Relaxed structures: PdAu2Cu5

In PdAu2Cu5, one Au atom in 8 (next to 8 Cu and 4 Pd) was replaced by Li, Mg or Ag. All runs used one cell of 32 atoms, in which the atoms and the lattice relaxed.

Li substituting for Au (next to 8 Cu and 4 Pd) in PdAu2Cu5 (P4/mmm), 1 in 8, relaxed in PBE:
{"group": "I4/mmm", "cell": {"a": 7.723, "c": 14.806}, "sites": [["Au", "2b", 0, 0, 0.5], ["Au", "4c", 0, 0.5, 0], ["Au", "4d", 0, 0.5, 0.25], ["Au", "4e", 0, 0, 0.2502], ["Cu", "8f", 0.25, 0.25, 0.25], ["Cu", "16n", 0, 0.2479, 0.1269], ["Cu", "16n", 0, 0.25, 0.3743], ["Li", "2a", 0, 0, 0], ["Pd", "8h", 0.2418, 0.2418, 0]]}

Mg substituting for Au (next to 8 Cu and 4 Pd) in PdAu2Cu5 (P4/mmm), 1 in 8, relaxed in PBE:
{"group": "I4/mmm", "cell": {"a": 7.764, "c": 14.783}, "sites": [["Au", "2b", 0, 0, 0.5], ["Au", "4c", 0, 0.5, 0], ["Au", "4d", 0, 0.5, 0.25], ["Au", "4e", 0, 0, 0.2492], ["Cu", "8f", 0.25, 0.25, 0.25], ["Cu", "16n", 0, 0.2491, 0.3737], ["Cu", "16n", 0, 0.2517, 0.1281], ["Mg", "2a", 0, 0, 0], ["Pd", "8h", 0.2443, 0.2443, 0]]}

Ag substituting for Au (next to 8 Cu and 4 Pd) in PdAu2Cu5 (P4/mmm), 1 in 8, relaxed in PBE:
{"group": "I4/mmm", "cell": {"a": 7.825, "c": 14.574}, "sites": [["Ag", "2a", 0, 0, 0], ["Au", "2b", 0, 0, 0.5], ["Au", "4c", 0, 0.5, 0], ["Au", "4d", 0, 0.5, 0.25], ["Au", "4e", 0, 0, 0.249], ["Cu", "8f", 0.25, 0.25, 0.25], ["Cu", "16n", 0, 0.2495, 0.373], ["Cu", "16n", 0, 0.2508, 0.127], ["Pd", "8h", 0.2493, 0.2493, 0]]}
